Computed properties of WReS4 (Cm)

The starting structure is that of WS2 (R3m), with half of the W replaced by Re in one ordered arrangement.

The geometry is from PBE+D3(BJ) (VASP, 450 eV cutoff) under symmetry constraints.

Computing times, on virtual CPUs of a shared server
Method | k-points | One run
PBE+D3(BJ) (VASP) | 11×6×11 | 3.4 min on 2 CPUs
One run is the wall time to compute the 6-atom cell from scratch, at fixed geometry with those k-points, plus any analysis of its bands, orbitals and charges, which differs between methods.

The density of states is a broadened average over interpolated bands, and can be 20% or more from the value at the Fermi level itself. The formation energy's elemental references include the S8 molecule.

The crystal is monoclinic (Cm). Its primitive cell in POSCAR format:
WReS4
1.0
0 3.1326 0
-0.7764 0 5.4053
6.1057 -1.5663 -0.0666
S W Re
4 1 1
Direct
0.8727 0.2888 0.7454
0.1249 0.3744 0.2499
0.3638 0.7874 0.7276
0.6342 0.8804 0.2684
0.9989 0.9822 0.9978
0.4993 0.518 0.9986

Property | PBE+D3(BJ)
Formation energy (eV/atom) | −0.665
Volume per atom (Å³) | 17.20
Density of states at E_F (states/eV per atom) | 0.43

It has no band gap in PBE+D3(BJ), and the states at the Fermi level are mainly Re d, S p and W d.